Relaxed structures: Sr2SnO2S2

Films of Sr2SnO2S2 with (010) faces were cut to different thicknesses. Each has the bulk's composition, and bare surfaces. Indices refer to the conventional cell of the ordered crystal (C2/m). The in-plane lattice was held at the bulk's, and all atoms relaxed.

Sr2SnO2S2 (C2/m), relaxed in HSE06:
{"group": "C2/m", "cell": {"a": 12.157, "b": 3.826, "c": 7.006, "beta": 121.19}, "sites": [["O", "4i", 0.1803, 0, 0.0746], ["S", "4i", 0.0543, 0.5, 0.2986], ["Sn", "2a", 0, 0, 0], ["Sr", "4i", 0.1895, 0, 0.7295]]}

Sr2SnO2S2 (C2/m), relaxed in PBEsol:
{"group": "C2/m", "cell": {"a": 12.07, "b": 3.801, "c": 6.954, "beta": 121.04}, "sites": [["O", "4i", 0.183, 0, 0.0766], ["S", "4i", 0.054, 0.5, 0.3014], ["Sn", "2a", 0, 0, 0], ["Sr", "4i", 0.1879, 0, 0.7274]]}

Sr2SnO2S2 (C2/m), relaxed in r2SCAN+D3(BJ):
{"group": "C2/m", "cell": {"a": 12.075, "b": 3.811, "c": 6.985, "beta": 121.21}, "sites": [["O", "4i", 0.1817, 0, 0.0757], ["S", "4i", 0.0546, 0.5, 0.3008], ["Sn", "2a", 0, 0, 0], ["Sr", "4i", 0.1871, 0, 0.7262]]}

The (010) surface of Sr2SnO2S2 (C2/m), 3.8 Å film, relaxed in HSE06:
14
Lattice="10.4231 0.0112 0 -0.4848 6.9903 0 0 0 14.9006" pbc="T T F"
S 8.681 1.246 5.521
S 1.258 5.755 5.521
Sn 0 0 6.54
Sr 1.841 3.345 7.099
Sr 8.097 3.656 7.099
O 3.931 2.259 7.245
O 6.007 4.743 7.245
O 1.038 1.242 7.656
O 8.9 5.76 7.656
Sr 3.128 0.156 7.802
Sr 6.81 6.846 7.802
Sn 4.969 3.501 8.361
S 6.712 2.266 9.379
S 3.227 4.736 9.379

The (010) surface of Sr2SnO2S2 (C2/m), 3.8 Å film, relaxed in PBEsol:
14
Lattice="10.3682 -0.0003 0 -0.49 6.9365 0 0 0 14.9006" pbc="T T F"
S 8.62 1.224 5.525
S 1.259 5.712 5.525
Sn 0 0 6.555
Sr 1.827 3.325 7.106
Sr 8.051 3.612 7.106
O 3.901 2.227 7.205
O 5.977 4.709 7.205
O 1.038 1.241 7.696
O 8.84 5.695 7.696
Sr 3.112 0.144 7.795
Sr 6.766 6.793 7.795
Sn 4.939 3.468 8.345
S 6.688 2.243 9.376
S 3.19 4.693 9.376

The (010) surface of Sr2SnO2S2 (C2/m), 3.8 Å film, relaxed in r2SCAN:
14
Lattice="10.4096 -0.0049 0 -0.495 7.0065 0 0 0 14.9006" pbc="T T F"
S 8.656 1.214 5.526
S 1.259 5.787 5.526
Sn 0 0 6.554
Sr 1.835 3.344 7.057
Sr 8.079 3.657 7.057
O 3.93 2.249 7.221
O 5.985 4.753 7.221
O 1.027 1.252 7.679
O 8.887 5.75 7.679
Sr 3.122 0.157 7.844
Sr 6.793 6.845 7.844
Sn 4.957 3.501 8.347
S 6.711 2.282 9.375
S 3.203 4.72 9.375

The (010) surface of Sr2SnO2S2 (C2/m), 3.8 Å film, relaxed in r2SCAN+D3(BJ):
14
Lattice="10.3526 -0.0012 0 -0.4898 6.9675 0 0 0 14.9006" pbc="T T F"
S 8.565 1.176 5.504
S 1.298 5.79 5.504
Sn 0 0 6.519
Sr 1.85 3.329 7.009
Sr 8.013 3.637 7.009
O 3.934 2.217 7.245
O 5.928 4.75 7.245
O 0.997 1.267 7.656
O 8.866 5.7 7.656
Sr 3.081 0.154 7.892
Sr 6.781 6.812 7.892
Sn 4.931 3.483 8.382
S 6.719 2.306 9.397
S 3.144 4.66 9.397

The (010) surface of Sr2SnO2S2 (C2/m), 5.7 Å film, relaxed in HSE06:
21
Lattice="10.4231 0.0112 0 -0.4848 6.9903 0 0 0 16.8013" pbc="T T F"
O 3.469 2.624 5.976
O 6.469 4.378 5.976
Sr 2.227 0.664 6.11
Sr 7.711 6.338 6.11
S 9.876 1.725 6.564
S 0.062 5.276 6.564
Sn 4.969 3.501 6.755
Sn 0 0 8.401
O 1.905 0.881 8.401
S 5.93 1.918 8.401
Sr 1.518 3.353 8.401
Sr 8.421 3.648 8.401
S 4.008 5.084 8.401
O 8.033 6.121 8.401
Sn 4.969 3.501 10.046
S 9.876 1.725 10.238
S 0.062 5.276 10.238
Sr 2.227 0.664 10.691
Sr 7.711 6.338 10.691
O 3.469 2.624 10.825
O 6.469 4.378 10.825

The (010) surface of Sr2SnO2S2 (C2/m), 5.7 Å film, relaxed in PBEsol:
21
Lattice="10.3682 -0.0003 0 -0.49 6.9365 0 0 0 16.8013" pbc="T T F"
O 3.387 2.635 6.012
O 6.492 4.301 6.012
Sr 2.208 0.642 6.125
Sr 7.67 6.294 6.125
S 9.845 1.725 6.571
S 0.033 5.211 6.571
Sn 4.939 3.468 6.775
Sn 0 0 8.401
O 1.936 0.866 8.401
S 5.885 1.838 8.401
Sr 1.533 3.326 8.401
Sr 8.346 3.61 8.401
S 3.994 5.098 8.401
O 7.943 6.07 8.401
Sn 4.939 3.468 10.027
S 9.845 1.725 10.23
S 0.033 5.211 10.23
Sr 2.208 0.642 10.677
Sr 7.67 6.294 10.677
O 3.387 2.635 10.789
O 6.492 4.301 10.789

The (010) surface of Sr2SnO2S2 (C2/m), 5.7 Å film, relaxed in r2SCAN:
21
Lattice="10.4096 -0.0049 0 -0.495 7.0065 0 0 0 16.8013" pbc="T T F"
O 3.405 2.674 6.019
O 6.51 4.327 6.019
Sr 2.233 0.648 6.11
Sr 7.681 6.354 6.11
S 9.868 1.721 6.561
S 0.046 5.28 6.561
Sn 4.957 3.501 6.769
Sn 0 0 8.401
O 1.919 0.869 8.401
S 5.884 1.865 8.401
Sr 1.539 3.355 8.401
Sr 8.376 3.646 8.401
S 4.03 5.137 8.401
O 7.996 6.133 8.401
Sn 4.957 3.501 10.032
S 9.868 1.721 10.24
S 0.046 5.28 10.24
Sr 2.233 0.648 10.691
Sr 7.681 6.354 10.691
O 3.405 2.674 10.783
O 6.51 4.327 10.783

The (010) surface of Sr2SnO2S2 (C2/m), 5.7 Å film, relaxed in r2SCAN+D3(BJ):
21
Lattice="10.3526 -0.0012 0 -0.4898 6.9675 0 0 0 16.8013" pbc="T T F"
O 3.372 2.673 6.023
O 6.49 4.294 6.023
Sr 2.235 0.627 6.113
Sr 7.627 6.339 6.113
S 9.822 1.724 6.562
S 0.04 5.242 6.562
Sn 4.931 3.483 6.774
Sn 0 0 8.401
O 1.925 0.853 8.401
S 5.845 1.836 8.401
Sr 1.537 3.333 8.401
Sr 8.325 3.633 8.401
S 4.018 5.13 8.401
O 7.938 6.114 8.401
Sn 4.931 3.483 10.027
S 9.822 1.724 10.239
S 0.04 5.242 10.239
Sr 2.235 0.627 10.688
Sr 7.627 6.339 10.688
O 3.372 2.673 10.778
O 6.49 4.294 10.778

The (010) surface of Sr2SnO2S2 (C2/m), 7.6 Å film, relaxed in HSE06:
28
Lattice="10.4231 0.0112 0 -0.4848 6.9903 0 0 0 18.7019" pbc="T T F"
O 3.386 2.619 6.308
O 6.553 4.382 6.308
S 9.693 1.755 6.509
S 0.245 5.247 6.509
Sr 3.003 0.272 6.569
Sr 6.935 6.729 6.569
Sn 4.969 3.501 6.996
Sn 0 0 7.971
S 5.845 1.632 8.235
Sr 1.739 3.231 8.176
Sr 8.199 3.771 8.176
S 4.093 5.37 8.235
O 1.757 0.755 8.525
O 8.181 6.246 8.525
O 3.212 2.745 10.177
O 6.727 4.256 10.177
Sr 3.23 0.27 10.526
S 9.547 1.88 10.467
S 0.391 5.121 10.467
Sr 6.708 6.731 10.526
Sn 4.969 3.501 10.731
Sn 0 0 11.706
Sr 1.966 3.228 12.133
Sr 7.973 3.773 12.133
S 5.699 1.757 12.193
S 4.239 5.244 12.193
O 1.583 0.881 12.393
O 8.355 6.12 12.393

The (010) surface of Sr2SnO2S2 (C2/m), 7.6 Å film, relaxed in PBEsol:
28
Lattice="10.3682 -0.0003 0 -0.49 6.9365 0 0 0 18.7019" pbc="T T F"
O 3.339 2.589 6.32
O 6.54 4.348 6.32
S 9.669 1.744 6.547
S 0.209 5.192 6.547
Sr 2.979 0.243 6.599
Sr 6.899 6.693 6.599
Sn 4.939 3.468 7.008
Sn 0 0 8.046
Sr 1.711 3.196 8.174
Sr 8.167 3.74 8.174
S 5.796 1.603 8.284
S 4.083 5.333 8.284
O 1.795 0.747 8.549
O 8.083 6.189 8.549
O 3.144 2.721 10.152
O 6.734 4.215 10.152
S 9.512 1.865 10.418
S 0.366 5.072 10.418
Sr 3.228 0.272 10.528
Sr 6.65 6.664 10.528
Sn 4.939 3.468 10.656
Sn 0 0 11.694
Sr 1.96 3.225 12.103
Sr 7.918 3.711 12.103
S 5.638 1.724 12.155
S 4.24 5.212 12.155
O 1.601 0.879 12.382
O 8.278 6.057 12.382

The (010) surface of Sr2SnO2S2 (C2/m), 7.6 Å film, relaxed in r2SCAN:
28
Lattice="10.4096 -0.0049 0 -0.495 7.0065 0 0 0 18.7019" pbc="T T F"
O 3.359 2.629 6.307
O 6.555 4.373 6.307
S 9.701 1.746 6.519
S 0.214 5.256 6.519
Sr 2.996 0.269 6.563
Sr 6.918 6.732 6.563
Sn 4.957 3.501 6.992
Sn 0 0 7.999
S 5.823 1.622 8.241
Sr 1.716 3.232 8.178
Sr 8.199 3.77 8.178
S 4.092 5.38 8.241
O 1.773 0.751 8.535
O 8.142 6.251 8.535
O 3.185 2.75 10.167
O 6.73 4.252 10.167
Sr 3.241 0.269 10.523
S 9.544 1.874 10.461
S 0.37 5.128 10.461
Sr 6.673 6.732 10.523
Sn 4.957 3.501 10.703
Sn 0 0 11.71
Sr 1.961 3.232 12.139
Sr 7.953 3.77 12.139
S 5.666 1.75 12.182
S 4.249 5.252 12.182
O 1.598 0.872 12.395
O 8.316 6.13 12.395

The (010) surface of Sr2SnO2S2 (C2/m), 7.6 Å film, relaxed in r2SCAN+D3(BJ):
28
Lattice="10.3526 -0.0012 0 -0.4898 6.9675 0 0 0 18.7019" pbc="T T F"
O 3.335 2.618 6.298
O 6.527 4.348 6.298
S 9.659 1.745 6.523
S 0.203 5.222 6.523
Sr 2.975 0.262 6.557
Sr 6.888 6.704 6.557
Sn 4.931 3.483 6.991
Sn 0 0 8.015
Sr 1.701 3.216 8.183
Sr 8.162 3.751 8.183
S 5.787 1.614 8.256
S 4.076 5.352 8.256
O 1.776 0.744 8.537
O 8.087 6.223 8.537
O 3.155 2.739 10.165
O 6.707 4.227 10.165
S 9.497 1.868 10.446
S 0.366 5.098 10.446
Sr 3.23 0.268 10.519
Sr 6.632 6.699 10.519
Sn 4.931 3.483 10.686
Sn 0 0 11.71
Sr 1.957 3.221 12.144
Sr 7.906 3.746 12.144
S 5.625 1.737 12.179
S 4.238 5.229 12.179
O 1.596 0.865 12.404
O 8.267 6.102 12.404

The (010) surface of Sr2SnO2S2 (C2/m), 9.5 Å film, relaxed in HSE06:
35
Lattice="10.4231 0.0112 0 -0.4848 6.9903 0 0 0 20.6025" pbc="T T F"
Sr 2.204 0.68 6.073
Sr 7.734 6.321 6.073
O 3.357 2.754 6.162
O 6.582 4.248 6.162
S 9.857 1.728 6.567
S 0.081 5.274 6.567
Sn 4.969 3.501 6.899
Sr 1.703 3.319 8.301
Sr 8.236 3.682 8.301
Sn 0 0 8.388
O 1.856 0.827 8.352
S 5.732 1.78 8.442
S 4.206 5.222 8.442
O 8.082 6.174 8.352
Sr 3.15 0.369 10.301
S 9.712 1.671 10.301
O 3.124 2.809 10.301
Sn 4.969 3.501 10.301
O 6.814 4.193 10.301
S 0.226 5.33 10.301
Sr 6.788 6.633 10.301
Sn 0 0 12.215
S 5.732 1.78 12.161
S 4.206 5.222 12.161
O 1.856 0.827 12.251
Sr 1.703 3.319 12.302
Sr 8.236 3.682 12.302
O 8.082 6.174 12.251
Sn 4.969 3.501 13.704
S 9.857 1.728 14.035
S 0.081 5.274 14.035
O 3.357 2.754 14.44
O 6.582 4.248 14.44
Sr 2.204 0.68 14.529
Sr 7.734 6.321 14.529

The (010) surface of Sr2SnO2S2 (C2/m), 9.5 Å film, relaxed in PBEsol:
35
Lattice="10.3682 -0.0003 0 -0.49 6.9365 0 0 0 20.6025" pbc="T T F"
Sr 2.191 0.648 6.103
Sr 7.687 6.288 6.103
O 3.299 2.737 6.193
O 6.58 4.199 6.193
S 9.831 1.727 6.588
S 0.047 5.209 6.588
Sn 4.939 3.468 6.922
Sr 1.69 3.29 8.306
Sr 8.188 3.646 8.306
Sn 0 0 8.411
O 1.881 0.816 8.366
O 7.997 6.12 8.366
S 5.701 1.726 8.457
S 4.178 5.21 8.457
Sr 3.161 0.357 10.301
S 9.664 1.674 10.301
O 3.076 2.782 10.301
Sn 4.939 3.468 10.301
O 6.802 4.154 10.301
S 0.215 5.262 10.301
Sr 6.717 6.579 10.301
S 5.701 1.726 12.145
S 4.178 5.21 12.145
Sn 0 0 12.192
O 1.881 0.816 12.236
O 7.997 6.12 12.236
Sr 1.69 3.29 12.297
Sr 8.188 3.646 12.297
Sn 4.939 3.468 13.68
S 9.831 1.727 14.015
S 0.047 5.209 14.015
O 3.299 2.737 14.409
O 6.58 4.199 14.409
Sr 2.191 0.648 14.5
Sr 7.687 6.288 14.5

The (010) surface of Sr2SnO2S2 (C2/m), 9.5 Å film, relaxed in r2SCAN:
35
Lattice="10.4096 -0.0049 0 -0.495 7.0065 0 0 0 20.6025" pbc="T T F"
Sr 2.227 0.648 6.078
Sr 7.687 6.354 6.078
O 3.329 2.761 6.171
O 6.586 4.241 6.171
S 9.858 1.724 6.565
S 0.056 5.277 6.565
Sn 4.957 3.501 6.899
Sr 1.686 3.315 8.292
Sr 8.228 3.687 8.292
Sn 0 0 8.393
O 1.867 0.818 8.358
S 5.723 1.76 8.433
S 4.191 5.241 8.433
O 8.047 6.184 8.358
Sr 3.172 0.354 10.301
S 9.7 1.673 10.301
O 3.111 2.807 10.301
Sn 4.957 3.501 10.301
O 6.803 4.195 10.301
S 0.214 5.329 10.301
Sr 6.743 6.648 10.301
Sn 0 0 12.209
O 1.867 0.818 12.244
S 5.723 1.76 12.169
S 4.191 5.241 12.169
O 8.047 6.184 12.244
Sr 1.686 3.315 12.311
Sr 8.228 3.687 12.311
Sn 4.957 3.501 13.703
S 9.858 1.724 14.038
S 0.056 5.277 14.038
O 3.329 2.761 14.431
O 6.586 4.241 14.431
Sr 2.227 0.648 14.524
Sr 7.687 6.354 14.524

The (010) surface of Sr2SnO2S2 (C2/m), 9.5 Å film, relaxed in r2SCAN+D3(BJ):
35
Lattice="10.3526 -0.0012 0 -0.4898 6.9675 0 0 0 20.6025" pbc="T T F"
Sr 2.238 0.623 6.092
Sr 7.625 6.343 6.092
O 3.305 2.749 6.171
O 6.558 4.217 6.171
S 9.813 1.726 6.572
S 0.05 5.24 6.572
Sn 4.931 3.483 6.903
Sr 1.672 3.295 8.296
Sr 8.191 3.671 8.296
Sn 0 0 8.398
O 1.869 0.807 8.364
S 5.695 1.742 8.433
S 4.168 5.225 8.433
O 7.994 6.16 8.364
Sr 3.166 0.342 10.301
S 9.652 1.677 10.301
O 3.09 2.792 10.301
Sn 4.931 3.483 10.301
O 6.773 4.174 10.301
S 0.211 5.289 10.301
Sr 6.697 6.624 10.301
Sn 0 0 12.205
O 1.869 0.807 12.238
S 5.695 1.742 12.169
S 4.168 5.225 12.169
O 7.994 6.16 12.238
Sr 1.672 3.295 12.306
Sr 8.191 3.671 12.306
Sn 4.931 3.483 13.7
S 9.813 1.726 14.03
S 0.05 5.24 14.03
O 3.305 2.749 14.432
O 6.558 4.217 14.432
Sr 2.238 0.623 14.51
Sr 7.625 6.343 14.51
